Relaxed structures: La2PtAl3

Hydrostatic pressure was applied to La2PtAl3. The atoms and the lattice relaxed at each pressure.

La2PtAl3 (R-3m), relaxed in r2SCAN-L (VASP):
{"group": "R-3m", "cell": {"a": 5.662, "c": 13.676}, "sites": [["Al", "9d", 0, 0.5, 0.5], ["La", "6c", 0, 0, 0.3758], ["Pt", "3a", 0, 0, 0]]}

La2PtAl3 (R-3m), relaxed in HSEsol (our DFT code):
{"group": "R-3m", "cell": {"a": 5.638, "c": 13.53}, "sites": [["Al", "9d", 0, 0.5, 0.5], ["La", "6c", 0, 0, 0.3746], ["Pt", "3a", 0, 0, 0]]}

La2PtAl3 (R-3m), relaxed in optB88-vdW (CP2K):
{"group": "R-3m", "cell": {"a": 5.715, "c": 13.8}, "sites": [["Al", "9d", 0, 0.5, 0.5], ["La", "6c", 0, 0, 0.3747], ["Pt", "3a", 0, 0, 0]]}

La2PtAl3 (R-3m), at 0.5 GPa, relaxed in r2SCAN (our DFT code):
{"group": "R-3m", "cell": {"a": 5.664, "c": 13.631}, "sites": [["Al", "9d", 0, 0.5, 0.5], ["La", "6c", 0, 0, 0.3758], ["Pt", "3a", 0, 0, 0]]}

La2PtAl3 (R-3m), at 0.5 GPa, relaxed in PBEsol (our DFT code):
{"group": "R-3m", "cell": {"a": 5.618, "c": 13.473}, "sites": [["Al", "9d", 0, 0.5, 0.5], ["La", "6c", 0, 0, 0.3755], ["Pt", "3a", 0, 0, 0]]}

La2PtAl3 (R-3m), at 0.5 GPa, relaxed in r2SCAN-L (VASP):
{"group": "R-3m", "cell": {"a": 5.655, "c": 13.639}, "sites": [["Al", "9d", 0, 0.5, 0.5], ["La", "6c", 0, 0, 0.3762], ["Pt", "3a", 0, 0, 0]]}

La2PtAl3 (R-3m), at 0.5 GPa, relaxed in r2SCAN+SOC (our DFT code):
{"group": "R-3m", "cell": {"a": 5.662, "c": 13.636}, "sites": [["Al", "9d", 0, 0.5, 0.5], ["La", "6c", 0, 0, 0.3756], ["Pt", "3a", 0, 0, 0]]}

La2PtAl3 (R-3m), at 0.5 GPa, relaxed in HSE06 (our DFT code):
{"group": "R-3m", "cell": {"a": 5.67, "c": 13.621}, "sites": [["Al", "9d", 0, 0.5, 0.5], ["La", "6c", 0, 0, 0.3748], ["Pt", "3a", 0, 0, 0]]}

La2PtAl3 (R-3m), at 0.5 GPa, relaxed in HSEsol (our DFT code):
{"group": "R-3m", "cell": {"a": 5.626, "c": 13.512}, "sites": [["Al", "9d", 0, 0.5, 0.5], ["La", "6c", 0, 0, 0.3746], ["Pt", "3a", 0, 0, 0]]}

La2PtAl3 (R-3m), at 1 GPa, relaxed in r2SCAN (our DFT code):
{"group": "R-3m", "cell": {"a": 5.654, "c": 13.606}, "sites": [["Al", "9d", 0, 0.5, 0.5], ["La", "6c", 0, 0, 0.3759], ["Pt", "3a", 0, 0, 0]]}

La2PtAl3 (R-3m), at 1 GPa, relaxed in PBEsol (our DFT code):
{"group": "R-3m", "cell": {"a": 5.608, "c": 13.453}, "sites": [["Al", "9d", 0, 0.5, 0.5], ["La", "6c", 0, 0, 0.3755], ["Pt", "3a", 0, 0, 0]]}

La2PtAl3 (R-3m), at 1 GPa, relaxed in r2SCAN+SOC (our DFT code):
{"group": "R-3m", "cell": {"a": 5.651, "c": 13.613}, "sites": [["Al", "9d", 0, 0.5, 0.5], ["La", "6c", 0, 0, 0.3756], ["Pt", "3a", 0, 0, 0]]}

La2PtAl3 (R-3m), at 1 GPa, relaxed in HSE06 (our DFT code):
{"group": "R-3m", "cell": {"a": 5.66, "c": 13.593}, "sites": [["Al", "9d", 0, 0.5, 0.5], ["La", "6c", 0, 0, 0.3749], ["Pt", "3a", 0, 0, 0]]}

La2PtAl3 (R-3m), at 1 GPa, relaxed in HSEsol (our DFT code):
{"group": "R-3m", "cell": {"a": 5.616, "c": 13.489}, "sites": [["Al", "9d", 0, 0.5, 0.5], ["La", "6c", 0, 0, 0.3746], ["Pt", "3a", 0, 0, 0]]}

La2PtAl3 (R-3m), at 2 GPa, relaxed in r2SCAN (our DFT code):
{"group": "R-3m", "cell": {"a": 5.633, "c": 13.56}, "sites": [["Al", "9d", 0, 0.5, 0.5], ["La", "6c", 0, 0, 0.3758], ["Pt", "3a", 0, 0, 0]]}

La2PtAl3 (R-3m), at 2 GPa, relaxed in PBEsol (our DFT code):
{"group": "R-3m", "cell": {"a": 5.588, "c": 13.41}, "sites": [["Al", "9d", 0, 0.5, 0.5], ["La", "6c", 0, 0, 0.3755], ["Pt", "3a", 0, 0, 0]]}

La2PtAl3 (R-3m), at 2 GPa, relaxed in r2SCAN-L (VASP):
{"group": "R-3m", "cell": {"a": 5.623, "c": 13.573}, "sites": [["Al", "9d", 0, 0.5, 0.5], ["La", "6c", 0, 0, 0.3762], ["Pt", "3a", 0, 0, 0]]}

La2PtAl3 (R-3m), at 2 GPa, relaxed in r2SCAN+SOC (our DFT code):
{"group": "R-3m", "cell": {"a": 5.631, "c": 13.568}, "sites": [["Al", "9d", 0, 0.5, 0.5], ["La", "6c", 0, 0, 0.3756], ["Pt", "3a", 0, 0, 0]]}

La2PtAl3 (R-3m), at 2 GPa, relaxed in HSE06 (our DFT code):
{"group": "R-3m", "cell": {"a": 5.639, "c": 13.548}, "sites": [["Al", "9d", 0, 0.5, 0.5], ["La", "6c", 0, 0, 0.3748], ["Pt", "3a", 0, 0, 0]]}

La2PtAl3 (R-3m), at 2 GPa, relaxed in HSEsol (our DFT code):
{"group": "R-3m", "cell": {"a": 5.596, "c": 13.448}, "sites": [["Al", "9d", 0, 0.5, 0.5], ["La", "6c", 0, 0, 0.3746], ["Pt", "3a", 0, 0, 0]]}

La2PtAl3 (R-3m), at 2 GPa, relaxed in optB88-vdW (CP2K):
{"group": "R-3m", "cell": {"a": 5.669, "c": 13.699}, "sites": [["Al", "9d", 0, 0.5, 0.5], ["La", "6c", 0, 0, 0.3747], ["Pt", "3a", 0, 0, 0]]}
